Relaxed structures: Cd5HgS2Se4

The amount of Sb in Cd5HgS2Se4 was varied, by putting it in place of one S atom (next to 3 Cd and 1 Hg) in cells of 72, 36 and 24 atoms. In each cell the atoms and the lattice relaxed.

Cd5HgS2Se4 (P3), relaxed in PBEsol:
{"group": "P3", "cell": {"a": 7.352, "c": 6.934}, "sites": [["Cd", "1a", 0, 0, 0.5137], ["Cd", "1c", "2/3", "1/3", 0.4973], ["Cd", "3d", 0.0099, 0.3329, 0.9923], ["Hg", "1b", "1/3", "2/3", 0.5131], ["S", "1a", 0, 0, 0.8776], ["S", "1b", "1/3", "2/3", 0.8805], ["Se", "1c", "2/3", "1/3", 0.8769], ["Se", "3d", 0.0014, 0.3311, 0.3731]]}

Cd5HgS2Se4 (P3), relaxed in r2SCAN+rVV10:
{"group": "P3", "cell": {"a": 7.377, "c": 6.959}, "sites": [["Cd", "1a", 0, 0, 0.5135], ["Cd", "1c", "2/3", "1/3", 0.4972], ["Cd", "3d", 0.0096, 0.3329, 0.9923], ["Hg", "1b", "1/3", "2/3", 0.5134], ["S", "1a", 0, 0, 0.8775], ["S", "1b", "1/3", "2/3", 0.881], ["Se", "1c", "2/3", "1/3", 0.8768], ["Se", "3d", 0.0014, 0.3311, 0.3729]]}

Cd5HgS2Se4 (P3), relaxed in HSE06:
{"group": "P3", "cell": {"a": 7.429, "c": 6.998}, "sites": [["Cd", "1a", 0, 0, 0.513], ["Cd", "1c", "2/3", "1/3", 0.4974], ["Cd", "3d", 0.0099, 0.3332, 0.9925], ["Hg", "1b", "1/3", "2/3", 0.5116], ["S", "1a", 0, 0, 0.8776], ["S", "1b", "1/3", "2/3", 0.8794], ["Se", "1c", "2/3", "1/3", 0.8772], ["Se", "3d", 0.0018, 0.3317, 0.3738]]}

Sb substituting for S (next to 3 Cd and 1 Hg) in Cd5HgS2Se4 (P3), 8.33% Sb, relaxed in r2SCAN:
{"group": "R3", "cell": {"a": 12.872, "c": 42.176}, "sites": [["Cd", "9b", 0.0011, 0.3313, 0.9171], ["Cd", "9b", 0.0012, 0.67, 0.9196], ["Cd", "9b", 0.0028, 0.6681, 0.0847], ["Cd", "9b", 0.0033, 0.3351, 0.0819], ["Cd", "9b", 0.2072, 0.7794, 0.1678], ["Cd", "9b", 0.2177, 0.1139, 0.9992], ["Cd", "9b", 0.2179, 0.1142, 0.6653], ["Cd", "9b", 0.2186, 0.7713, 0.9978], ["Cd", "9b", 0.2187, 0.7711, 0.4984], ["Cd", "9b", 0.2191, 0.1127, 0.1653], ["Hg", "3a", 0, 0, 0.0856], ["Hg", "3a", 0, 0, 0.2517], ["Hg", "3a", 0, 0, 0.4209], ["Hg", "3a", 0, 0, 0.5839], ["Hg", "3a", 0, 0, 0.7519], ["Hg", "3a", 0, 0, 0.9184], ["S", "3a", 0, 0, 0.1469], ["S", "3a", 0, 0, 0.3125], ["S", "3a", 0, 0, 0.646], ["S", "3a", 0, 0, 0.8132], ["S", "3a", 0, 0, 0.9796], ["S", "9b", 0.0005, 0.6619, 0.4788], ["S", "9b", 0.0013, 0.6676, 0.6464], ["Sb", "3a", 0, 0, 0.4836], ["Se", "9b", 0.0006, 0.3355, 0.4786], ["Se", "9b", 0.0012, 0.3334, 0.6465], ["Se", "9b", 0.2179, 0.7786, 0.2308], ["Se", "9b", 0.2202, 0.7765, 0.8953], ["Se", "9b", 0.2203, 0.7763, 0.3954], ["Se", "9b", 0.2203, 0.7762, 0.5618], ["Se", "9b", 0.2204, 0.7753, 0.0604], ["Se", "9b", 0.2206, 0.7762, 0.729]]}

Sb substituting for S (next to 3 Cd and 1 Hg) in Cd5HgS2Se4 (P3), 8.33% Sb, relaxed in PBEsol:
{"group": "R3", "cell": {"a": 12.757, "c": 41.813}, "sites": [["Cd", "9b", 0.0011, 0.3313, 0.5838], ["Cd", "9b", 0.0012, 0.6699, 0.5863], ["Cd", "9b", 0.0024, 0.6678, 0.7515], ["Cd", "9b", 0.0031, 0.335, 0.7487], ["Cd", "9b", 0.207, 0.7788, 0.8344], ["Cd", "9b", 0.2176, 0.1142, 0.3318], ["Cd", "9b", 0.2177, 0.1139, 0.6659], ["Cd", "9b", 0.2184, 0.7712, 0.6645], ["Cd", "9b", 0.2187, 0.771, 0.1651], ["Cd", "9b", 0.2192, 0.1127, 0.832], ["Hg", "3a", 0, 0, 0.087], ["Hg", "3a", 0, 0, 0.2504], ["Hg", "3a", 0, 0, 0.4187], ["Hg", "3a", 0, 0, 0.5853], ["Hg", "3a", 0, 0, 0.7524], ["Hg", "3a", 0, 0, 0.9185], ["S", "3a", 0, 0, 0.3123], ["S", "3a", 0, 0, 0.4798], ["S", "3a", 0, 0, 0.6463], ["S", "3a", 0, 0, 0.8136], ["S", "3a", 0, 0, 0.9793], ["S", "9b", 0.0007, 0.6618, 0.1455], ["S", "9b", 0.0014, 0.6677, 0.3132], ["Sb", "3a", 0, 0, 0.1502], ["Se", "9b", 0.0007, 0.3353, 0.1453], ["Se", "9b", 0.0011, 0.3334, 0.3132], ["Se", "9b", 0.2178, 0.7786, 0.8973], ["Se", "9b", 0.2202, 0.7764, 0.562], ["Se", "9b", 0.2203, 0.7752, 0.7272], ["Se", "9b", 0.2204, 0.7761, 0.2285], ["Se", "9b", 0.2204, 0.7762, 0.0619], ["Se", "9b", 0.2207, 0.7761, 0.3957]]}

Sb substituting for S (next to 3 Cd and 1 Hg) in Cd5HgS2Se4 (P3), 8.33% Sb, relaxed in r2SCAN+rVV10:
{"group": "R3", "cell": {"a": 12.797, "c": 41.978}, "sites": [["Cd", "9b", 0.0012, 0.331, 0.2505], ["Cd", "9b", 0.0013, 0.6704, 0.2531], ["Cd", "9b", 0.0031, 0.6681, 0.418], ["Cd", "9b", 0.0036, 0.3354, 0.4151], ["Cd", "9b", 0.2067, 0.7794, 0.5013], ["Cd", "9b", 0.2175, 0.1138, 0.3327], ["Cd", "9b", 0.2176, 0.1141, 0.9986], ["Cd", "9b", 0.2186, 0.7713, 0.8317], ["Cd", "9b", 0.2187, 0.7712, 0.3311], ["Cd", "9b", 0.2194, 0.1126, 0.4986], ["Hg", "3a", 0, 0, 0.0855], ["Hg", "3a", 0, 0, 0.2518], ["Hg", "3a", 0, 0, 0.4192], ["Hg", "3a", 0, 0, 0.5849], ["Hg", "3a", 0, 0, 0.7546], ["Hg", "3a", 0, 0, 0.917], ["S", "3a", 0, 0, 0.1466], ["S", "3a", 0, 0, 0.3129], ["S", "3a", 0, 0, 0.4804], ["S", "3a", 0, 0, 0.6457], ["S", "3a", 0, 0, 0.979], ["S", "9b", 0.0005, 0.6618, 0.8121], ["S", "9b", 0.0015, 0.6677, 0.9799], ["Sb", "3a", 0, 0, 0.8174], ["Se", "9b", 0.0006, 0.3352, 0.8118], ["Se", "9b", 0.0013, 0.3334, 0.9799], ["Se", "9b", 0.2176, 0.7788, 0.5642], ["Se", "9b", 0.2201, 0.7765, 0.2285], ["Se", "9b", 0.2203, 0.7761, 0.895], ["Se", "9b", 0.2204, 0.7761, 0.7286], ["Se", "9b", 0.2206, 0.7761, 0.0624], ["Se", "9b", 0.2206, 0.1126, 0.727]]}

Sb substituting for S (next to 3 Cd and 1 Hg) in Cd5HgS2Se4 (P3), 8.33% Sb, relaxed in HSE06:
{"group": "R3", "cell": {"a": 12.891, "c": 42.21}, "sites": [["Cd", "9b", 0.001, 0.3316, 0.5837], ["Cd", "9b", 0.0012, 0.6697, 0.5862], ["Cd", "9b", 0.0022, 0.6678, 0.7515], ["Cd", "9b", 0.0028, 0.3348, 0.7487], ["Cd", "9b", 0.2075, 0.7792, 0.8346], ["Cd", "9b", 0.2178, 0.1139, 0.6658], ["Cd", "9b", 0.2181, 0.1143, 0.332], ["Cd", "9b", 0.2185, 0.1145, 0.4986], ["Cd", "9b", 0.2186, 0.7713, 0.6645], ["Cd", "9b", 0.2189, 0.1127, 0.832], ["Hg", "3a", 0, 0, 0.0862], ["Hg", "3a", 0, 0, 0.2508], ["Hg", "3a", 0, 0, 0.4183], ["Hg", "3a", 0, 0, 0.5851], ["Hg", "3a", 0, 0, 0.752], ["Hg", "3a", 0, 0, 0.9183], ["S", "3a", 0, 0, 0.3126], ["S", "3a", 0, 0, 0.4796], ["S", "3a", 0, 0, 0.6462], ["S", "3a", 0, 0, 0.8133], ["S", "3a", 0, 0, 0.9791], ["S", "9b", 0.0005, 0.6622, 0.1456], ["S", "9b", 0.0012, 0.6676, 0.3131], ["Sb", "3a", 0, 0, 0.1491], ["Se", "9b", 0.0008, 0.3354, 0.1455], ["Se", "9b", 0.001, 0.3333, 0.3131], ["Se", "9b", 0.2184, 0.7781, 0.8975], ["Se", "9b", 0.2201, 0.7757, 0.7272], ["Se", "9b", 0.2205, 0.7761, 0.0621], ["Se", "9b", 0.2206, 0.7763, 0.5621], ["Se", "9b", 0.2206, 0.7759, 0.2287], ["Se", "9b", 0.2209, 0.7761, 0.3957]]}

Sb substituting for S (next to 3 Cd and 1 Hg) in Cd5HgS2Se4 (P3), 16.7% Sb, spin-polarized, relaxed in r2SCAN:
{"group": "R3", "cell": {"a": 12.894, "c": 21.191}, "sites": [["Cd", "9b", 0.006, 0.6726, 0.4958], ["Cd", "9b", 0.0061, 0.3337, 0.5012], ["Cd", "9b", 0.0938, 0.5535, 0.9955], ["Cd", "9b", 0.1039, 0.8855, 0.0036], ["Cd", "9b", 0.1055, 0.8878, 0.6716], ["Hg", "3a", 0, 0, 0.1651], ["Hg", "3a", 0, 0, 0.4906], ["Hg", "3a", 0, 0, 0.8332], ["S", "3a", 0, 0, 0.0413], ["S", "3a", 0, 0, 0.7105], ["S", "9b", 0.0003, 0.6631, 0.3753], ["Sb", "3a", 0, 0, 0.3655], ["Se", "9b", 0.0009, 0.3333, 0.7089], ["Se", "9b", 0.1058, 0.5545, 0.8704], ["Se", "9b", 0.1082, 0.888, 0.5465], ["Se", "9b", 0.1095, 0.5566, 0.5439]]}

Sb substituting for S (next to 3 Cd and 1 Hg) in Cd5HgS2Se4 (P3), 16.7% Sb, spin-polarized, relaxed in PBEsol:
{"group": "R3", "cell": {"a": 12.776, "c": 21.008}, "sites": [["Cd", "9b", 0.0057, 0.6721, 0.1622], ["Cd", "9b", 0.0059, 0.3339, 0.1677], ["Cd", "9b", 0.0952, 0.5546, 0.6627], ["Cd", "9b", 0.1038, 0.8856, 0.6705], ["Cd", "9b", 0.1057, 0.8877, 0.3381], ["Hg", "3a", 0, 0, 0.158], ["Hg", "3a", 0, 0, 0.499], ["Hg", "3a", 0, 0, 0.832], ["S", "3a", 0, 0, 0.3768], ["S", "3a", 0, 0, 0.7085], ["S", "9b", 0.0002, 0.6629, 0.0419], ["Sb", "3a", 0, 0, 0.0322], ["Se", "9b", 0.0001, 0.3341, 0.0421], ["Se", "9b", 0.1057, 0.5544, 0.5374], ["Se", "9b", 0.1081, 0.888, 0.213], ["Se", "9b", 0.1098, 0.8864, 0.5439]]}

Sb substituting for S (next to 3 Cd and 1 Hg) in Cd5HgS2Se4 (P3), 16.7% Sb, spin-polarized, relaxed in r2SCAN+rVV10:
{"group": "R3", "cell": {"a": 12.816, "c": 21.094}, "sites": [["Cd", "9b", 0, 0.6599, 0.829], ["Cd", "9b", 0.0069, 0.3337, 0.1679], ["Cd", "9b", 0.0933, 0.5534, 0.6615], ["Cd", "9b", 0.104, 0.8855, 0.6706], ["Cd", "9b", 0.1055, 0.8882, 0.3386], ["Hg", "3a", 0, 0, 0.1564], ["Hg", "3a", 0, 0, 0.5005], ["Hg", "3a", 0, 0, 0.8318], ["S", "3a", 0, 0, 0.3779], ["S", "3a", 0, 0, 0.7081], ["S", "9b", 0.0005, 0.6633, 0.042], ["Sb", "3a", 0, 0, 0.0312], ["Se", "9b", 0.0002, 0.3339, 0.0423], ["Se", "9b", 0.1055, 0.5543, 0.5366], ["Se", "9b", 0.1076, 0.8885, 0.2136], ["Se", "9b", 0.1091, 0.5565, 0.2109]]}

Sb substituting for S (next to 3 Cd and 1 Hg) in Cd5HgS2Se4 (P3), 16.7% Sb, spin-polarized, relaxed in HSE06:
{"group": "R3", "cell": {"a": 12.919, "c": 21.208}, "sites": [["Cd", "9b", 0.005, 0.6716, 0.4958], ["Cd", "9b", 0.0051, 0.3336, 0.5012], ["Cd", "9b", 0.0941, 0.5535, 0.9958], ["Cd", "9b", 0.1037, 0.8856, 0.0031], ["Cd", "9b", 0.1057, 0.8876, 0.6714], ["Hg", "3a", 0, 0, 0.1647], ["Hg", "3a", 0, 0, 0.4939], ["Hg", "3a", 0, 0, 0.8324], ["S", "3a", 0, 0, 0.0414], ["S", "3a", 0, 0, 0.7101], ["S", "9b", 0.0001, 0.6632, 0.3751], ["Sb", "3a", 0, 0, 0.3683], ["Se", "9b", 0.0009, 0.3337, 0.7088], ["Se", "9b", 0.107, 0.5551, 0.8708], ["Se", "9b", 0.1089, 0.8875, 0.5462], ["Se", "9b", 0.1097, 0.8868, 0.8766]]}

Sb substituting for S (next to 3 Cd and 1 Hg) in Cd5HgS2Se4 (P3), 25% Sb, relaxed in r2SCAN:
24
Lattice="7.4543 0 0 -3.7272 6.4557 0 0 0 14.2123" pbc="T T T"
Se -1.216 2.145 2.576
Se 2.478 4.33 2.576
Se -1.262 6.437 2.576
Cd 3.727 2.152 3.412
Cd 0 0 3.552
Hg 0 4.304 3.707
Se 3.727 2.152 6.136
S 0 0 6.161
Sb 0 4.304 6.366
Cd 2.346 0.121 7.144
Cd 6.176 1.971 7.144
Cd 2.659 4.363 7.144
Se 2.439 0.038 9.811
Se 6.202 2.093 9.811
Se 2.541 4.325 9.811
Cd 3.727 2.152 10.744
Hg 0 4.304 10.67
Cd 0 0 10.839
S 0 4.304 13.282
S 0 0 13.362
Se 3.727 2.152 13.372
Cd -1.155 2.167 14.134
Cd 2.428 4.372 14.134
Cd -1.274 6.372 14.134

Sb substituting for S (next to 3 Cd and 1 Hg) in Cd5HgS2Se4 (P3), 25% Sb, relaxed in PBEsol:
24
Lattice="7.3908 0 0 -3.6954 6.4007 0 0 0 14.0772" pbc="T T T"
Se -1.206 2.126 2.555
Se 2.458 4.293 2.555
Se -1.251 6.383 2.555
Cd 3.695 2.134 3.394
Cd 0 0 3.531
Hg 0 4.267 3.645
S 0 0 6.105
Se 3.695 2.134 6.082
Sb 0 4.267 6.3
Cd 2.326 0.116 7.073
Cd 6.128 1.956 7.073
Cd 2.633 4.328 7.073
Se 2.419 0.035 9.717
Se 6.151 2.077 9.717
Se 2.517 4.288 9.717
Cd 3.695 2.134 10.638
Hg 0 4.267 10.57
Cd 0 0 10.735
S 0 0 13.238
Se 3.695 2.134 13.247
S 0 4.267 13.155
Cd -1.144 2.147 13.999
Cd 2.408 4.336 13.999
Cd -1.264 6.318 13.999

Sb substituting for S (next to 3 Cd and 1 Hg) in Cd5HgS2Se4 (P3), 25% Sb, relaxed in r2SCAN+rVV10:
24
Lattice="7.4073 0 0 -3.7036 6.4149 0 0 0 14.1507" pbc="T T T"
Se -1.203 2.139 2.563
Se 2.453 4.304 2.563
Se -1.25 6.387 2.563
Cd 3.704 2.138 3.387
Cd 0 0 3.535
Hg 0 4.277 3.711
S 0 0 6.125
Se 3.704 2.138 6.094
Sb 0 4.277 6.359
Cd 2.328 0.13 7.114
Cd 6.131 1.951 7.114
Cd 2.653 4.334 7.114
Se 2.421 0.044 9.767
Se 6.159 2.074 9.767
Se 2.531 4.297 9.767
Hg 0 4.277 10.601
Cd 3.704 2.138 10.713
Cd 0 0 10.803
S 0 4.277 13.204
S 0 0 13.311
Se 3.704 2.138 13.325
Cd -1.142 2.16 14.073
Cd 2.404 4.346 14.073
Cd -1.262 6.324 14.073

Sb substituting for S (next to 3 Cd and 1 Hg) in Cd5HgS2Se4 (P3), 25% Sb, relaxed in HSE06:
24
Lattice="7.4673 0 0 -3.7336 6.4669 0 0 0 14.2268" pbc="T T T"
Se -1.224 2.141 2.582
Se 2.491 4.336 2.582
Se -1.267 6.456 2.582
Cd 3.734 2.156 3.43
Cd 0 0 3.566
Hg 0 4.311 3.646
S 0 0 6.186
Se 3.734 2.156 6.162
Sb 0 4.311 6.316
Cd 2.355 0.11 7.161
Cd 6.195 1.985 7.161
Cd 2.651 4.372 7.161
Se 2.45 0.026 9.829
Se 6.22 2.109 9.829
Se 2.531 4.332 9.829
Cd 3.734 2.156 10.744
Hg 0 4.311 10.7
Cd 0 0 10.84
S 0 4.311 13.304
S 0 0 13.369
Se 3.734 2.156 13.377
Cd -1.16 2.166 14.149
Cd 2.438 4.379 14.149
Cd -1.278 6.389 14.149
